Crystal record: WSn2S5Se (P3m1)

WSn2S5Se was built from MoSn2S5Se (P3m1; itself made from SnS2 by substitution) by replacing Mo by W.

rev-vdW-DF2: plane-wave DFT (VASP), gave the structure
HSE06: hybrid DFT (VASP), at the rev-vdW-DF2 geometry
r2SCAN+rVV10: meta-GGA DFT (VASP), relaxed for itself

Computing times, on virtual CPUs of a shared AMD EPYC server
Method | k-points | One run
rev-vdW-DF2 (VASP) | 10×10×2 | 2.1 min on 6 CPUs
r2SCAN+SOC (VASP) | 10×10×2 | 7.5 min on 8 CPUs
r2SCAN+rVV10 (VASP) | 10×10×2 | 2.8 min on 6 CPUs
HSEsol (VASP) | 6×6×1 | 7.4 min on 16 CPUs
HSE06 (VASP) | 10×10×2 | 27 min on 16 CPUs
One run is the wall time to compute the 9-atom cell from scratch, at fixed geometry with those k-points, plus any analysis of its bands, orbitals and charges, which differs between methods. HSE06 (VASP) takes its exact exchange from every second k-point along each axis.

A machine-learned potential finds that this structure, once disturbed, distorts and gains at least 52 meV per atom. The formation energy's elemental references include the S8 molecule. HSE06 tends to make a metal's bands too wide and its moments too large, so a GGA is often nearer to measurement. The density of states is a broadened average over interpolated bands, and can be 20% or more from the value at the Fermi level itself.

The crystal is trigonal (P3m1). Its primitive cell in fractional coordinates:
a, b, c = 3.568, 3.568, 17.713 Å; α, β, γ = 90°, 90°, 120°
S 0.6667 0.3333 0.0879
S 0.6667 0.3333 0.4179
S 0 0 0.5754
S 0.6667 0.3333 0.7475
S 0 0 0.9155
Se 0 0 0.2515
W 0.3333 0.6667 0.3416
Sn 0.3333 0.6667 0.0014
Sn 0.3333 0.6667 0.6614

Property | rev-vdW-DF2 | HSE06 | r2SCAN+rVV10
Formation energy (eV/atom) | −0.442 | n/a | −0.495
Volume per atom (Å³) | 21.70 | n/a | 21.83
Density of states at E_F (states/eV per atom) | 0.19 | 0.09 | 0.16

It has no band gap in rev-vdW-DF2. It has none in HSE06 either.